Triclinic In2AlGaTe2Se2 from first principles

This crystal was modelled from InAlSe2 (Cm) by replacing 50% of the Al by Ga in an ordered pattern, then replacing 50% of the Se by Te in an ordered pattern.

HSE06: hybrid DFT (our DFT code), gave the structure
r2SCAN: meta-GGA DFT (our DFT code), relaxed for itself
PET-MAD-S 1.6: machine-learned potential, relaxed for itself

Computing times, on virtual CPUs of a shared AMD EPYC server
Method | k-points | One run
HSE06 (our DFT code) | 5×5×5 | 5.9 min on 4 CPUs
HSE06 (VASP) | 3×3×3 | not given
r2SCAN (our DFT code) | 5×5×5 | 4.5 min on 1 CPU
rSCAN (GPAW) | 5×5×5 | not given
MS0 (VASP) | 5×5×5 | not given
r2SCANh (our DFT code) | 3×3×3 | 2.2 min on 2 CPUs
PET-MAD-S 1.6 | n/a | under 1 s on 1 CPU
One run is the wall time to compute the 8-atom cell from scratch, at fixed geometry with those k-points, plus any analysis of its bands, orbitals and charges, which differs between methods. Semilocal runs correct the energies, forces and stresses of HSE06 (VASP) for a coarse k-mesh, and a single run's time leaves them out.

Spin-orbit coupling is left out of the properties listed below, though the crystal holds Te.

The crystal is triclinic (P1). Its primitive cell in extended XYZ format, in Å:
8
Lattice="1.6121 6.3311 2.8415 1.635 -6.3253 2.8148 3.4881 -0.0184 -5.7631" pbc="T T T"
Ga 3.793 0.024 1.387
Al 3.71 0.034 -1.71
Te 2.877 0.05 3.809
Te 3.243 -2.037 -0.162
Se 2.994 0.05 -3.974
Se 3.269 1.824 -0.172
In 4.994 3.779 -2.747
In 1.876 -3.776 2.883

Property | Method and value
Band gap (eV) | HSE06 gives 1.04, r2SCAN gives 0.80
Formation energy (eV/atom) | HSE06 gives −0.533, r2SCAN gives −0.536, PET-MAD-S 1.6 gives −0.543
Volume per atom (Å³) | HSE06 gives 30.41, r2SCAN gives 30.08, PET-MAD-S 1.6 gives 30.05
Bulk modulus (GPa) | PET-MAD-S 1.6 gives 21

In HSE06 the gap is direct. PBEsol in our DFT code disagrees on the band gap, giving 0.10 eV. Local-orbital LDA in the program CP2K disagrees on the band gap, giving 0.17 eV.

At 0 K, PBEsol in our DFT code finds no imaginary vibration at the zone centre. Its HSE06 energy of mixing from In2AlGaSe4 and In2AlGaTe4 in the Cm structure is +6 meV/atom.